Mg2Be3STe4 (R3m)

This crystal was built from Cd2Zn3STe4 (R3m; itself made from ZnTe by substitution) by replacing Cd by Mg, then replacing Zn by Be.

We optimised the atoms and lattice with plane-wave r2SCAN in our DFT code, keeping the symmetry. We then ran the hybrid HSE06 (VASP) on the result. For comparison we relaxed it with PBEsol (our DFT code).

Computing times, on virtual CPUs of a shared AMD EPYC server
Method | k-points | One run
r2SCAN (our DFT code) | 6×6×6 | 67 s on 1 CPU
r2SCAN (VASP) | 6×6×6 | not given
PBEsol (our DFT code) | 6×6×6 | 35 s on 1 CPU
HLE17 (VASP) | 6×6×6 | not given
r2SCAN+SOC (our DFT code) | 6×6×6 | 89 s on 2 CPUs
HSE06 (VASP) | 4×4×4 | not given
HSEsol (VASP) | 4×4×4 | not given
One run is the wall time to compute the 10-atom cell from scratch, at fixed geometry with those k-points, plus any analysis of its bands, orbitals and charges, which differs between methods.

A machine-learned potential finds that this structure, once disturbed, distorts and gains at least 42 meV per atom. Spin-orbit coupling is left out of the properties listed below, though the crystal holds Te. The formation energy's elemental references include the S8 molecule.

Property | Method and value
Band gap (eV) | r2SCAN gives 1.79, HSE06 gives 2.12, PBEsol gives 1.20
Formation energy (eV/atom) | r2SCAN gives −0.662, PBEsol gives −0.507
Volume per atom (Å³) | r2SCAN gives 25.06, PBEsol gives 24.43
Bulk modulus (GPa) | PBEsol gives 49

In r2SCAN the gap is direct; the valence edge is mainly Te p.

At 0 K, r2SCAN finds no imaginary vibration at the zone centre, though PBEsol finds a vibration that is very soft or unstable.

The crystal is trigonal (R3m). Its primitive cell in POSCAR format:
Mg2Be3STe4
1.0
2.0491 3.5491 0
-2.0491 3.5491 0
0 -2.3661 17.227
S Be Mg Te
1 3 2 4
Direct
0.2513 0.2513 0.754
0.0998 0.0998 0.2994
0.9069 0.9069 0.7208
0.2915 0.2915 0.8745
0.6949 0.6949 0.0847
0.5025 0.5025 0.5074
0.0529 0.0529 0.1587
0.4486 0.4486 0.3459
0.8603 0.8603 0.581
0.6412 0.6412 0.9236